Relaxed structures: TaRhZn2

One point defect at a time was put into TaRhZn2: Zn-on-Rh antisite; Ta vacancy. The perfect cell has 32 atoms. Its lattice was held, and the atoms relaxed.

TaRhZn2 (P4mm), relaxed in PBEsol:
{"group": "P4mm", "cell": {"a": 2.97, "c": 6.599}, "sites": [["Rh", "1b", 0.5, 0.5, 0.2455], ["Ta", "1a", 0, 0, 0.9996], ["Zn", "1a", 0, 0, 0.4849], ["Zn", "1b", 0.5, 0.5, 0.7176]]}

TaRhZn2 (P4mm), relaxed in r2SCAN+D3(BJ):
{"group": "P4mm", "cell": {"a": 2.97, "c": 6.577}, "sites": [["Rh", "1b", 0.5, 0.5, 0.2465], ["Ta", "1a", 0, 0, 0.9989], ["Zn", "1a", 0, 0, 0.4856], ["Zn", "1b", 0.5, 0.5, 0.7165]]}

A neutral Zn-on-Rh antisite in TaRhZn2 (P4mm), 32-atom cell, relaxed in r2SCAN:
{"group": "I4mm", "cell": {"a": 8.442, "c": 13.256}, "sites": [["Rh", "2a", 0, 0, 0.8787], ["Rh", "4b", 0, 0.5, 0.3732], ["Rh", "8c", 0.247, 0.247, 0.3759], ["Ta", "8d", 0, 0.2473, 0.505], ["Ta", "8d", 0, 0.2553, 0.0002], ["Zn", "2a", 0, 0, 0.1342], ["Zn", "2a", 0, 0, 0.3655], ["Zn", "2a", 0, 0, 0.6449], ["Zn", "4b", 0, 0.5, 0.1427], ["Zn", "8c", 0.2489, 0.2489, 0.1428], ["Zn", "8d", 0, 0.2485, 0.7591], ["Zn", "8d", 0, 0.2515, 0.2557]]}

A neutral Zn-on-Rh antisite in TaRhZn2 (P4mm), 32-atom cell, relaxed in PBEsol:
{"group": "I4mm", "cell": {"a": 8.4, "c": 13.199}, "sites": [["Rh", "2a", 0, 0, 0.8784], ["Rh", "4b", 0, 0.5, 0.3737], ["Rh", "8c", 0.2473, 0.2473, 0.376], ["Ta", "8d", 0, 0.2474, 0.5051], ["Ta", "8d", 0, 0.2549, 0.0002], ["Zn", "2a", 0, 0, 0.1348], ["Zn", "2a", 0, 0, 0.3661], ["Zn", "2a", 0, 0, 0.6449], ["Zn", "4b", 0, 0.5, 0.1425], ["Zn", "8c", 0.2488, 0.2488, 0.1428], ["Zn", "8d", 0, 0.2487, 0.7586], ["Zn", "8d", 0, 0.2514, 0.2556]]}

A neutral Zn-on-Rh antisite in TaRhZn2 (P4mm), 32-atom cell, relaxed in r2SCAN+D3(BJ):
{"group": "I4mm", "cell": {"a": 8.4, "c": 13.154}, "sites": [["Rh", "2a", 0, 0, 0.878], ["Rh", "4b", 0, 0.5, 0.3727], ["Rh", "8c", 0.2471, 0.2471, 0.3752], ["Ta", "8d", 0, 0.2474, 0.5055], ["Ta", "8d", 0, 0.2552, 0.0007], ["Zn", "2a", 0, 0, 0.1349], ["Zn", "2a", 0, 0, 0.3654], ["Zn", "2a", 0, 0, 0.6456], ["Zn", "4b", 0, 0.5, 0.1435], ["Zn", "8c", 0.249, 0.249, 0.1434], ["Zn", "8d", 0, 0.2487, 0.7584], ["Zn", "8d", 0, 0.2509, 0.2552]]}

A neutral Ta vacancy in TaRhZn2 (P4mm), 32-atom cell, relaxed in r2SCAN:
{"group": "I4mm", "cell": {"a": 8.442, "c": 13.256}, "sites": [["Rh", "8d", 0, 0.2457, 0.874], ["Rh", "8d", 0, 0.2506, 0.3825], ["Ta", "2a", 0, 0, 0.5026], ["Ta", "4b", 0, 0.5, 0.0065], ["Ta", "8c", 0.2415, 0.2415, 0.9949], ["Zn", "2a", 0, 0, 0.2605], ["Zn", "2a", 0, 0, 0.7568], ["Zn", "4b", 0, 0.5, 0.26], ["Zn", "8c", 0.2458, 0.2458, 0.2572], ["Zn", "8d", 0, 0.2464, 0.1404], ["Zn", "8d", 0, 0.2466, 0.6403]]}

A neutral Ta vacancy in TaRhZn2 (P4mm), 32-atom cell, relaxed in PBEsol:
{"group": "I4mm", "cell": {"a": 8.4, "c": 13.199}, "sites": [["Rh", "8d", 0, 0.2454, 0.8743], ["Rh", "8d", 0, 0.2507, 0.3825], ["Ta", "2a", 0, 0, 0.5027], ["Ta", "4b", 0, 0.5, 0.0064], ["Ta", "8c", 0.2416, 0.2416, 0.9954], ["Zn", "2a", 0, 0, 0.2609], ["Zn", "2a", 0, 0, 0.7561], ["Zn", "4b", 0, 0.5, 0.2597], ["Zn", "8c", 0.2459, 0.2459, 0.2569], ["Zn", "8d", 0, 0.2455, 0.1399], ["Zn", "8d", 0, 0.2471, 0.6405]]}

A neutral Ta vacancy in TaRhZn2 (P4mm), 32-atom cell, relaxed in r2SCAN+D3(BJ):
{"group": "I4mm", "cell": {"a": 8.4, "c": 13.154}, "sites": [["Rh", "8d", 0, 0.2452, 0.8738], ["Rh", "8d", 0, 0.2506, 0.3819], ["Ta", "2a", 0, 0, 0.5029], ["Ta", "4b", 0, 0.5, 0.0069], ["Ta", "8c", 0.2412, 0.2412, 0.9957], ["Zn", "2a", 0, 0, 0.2602], ["Zn", "2a", 0, 0, 0.7557], ["Zn", "4b", 0, 0.5, 0.2593], ["Zn", "8c", 0.246, 0.246, 0.2564], ["Zn", "8d", 0, 0.2456, 0.141], ["Zn", "8d", 0, 0.2469, 0.6409]]}
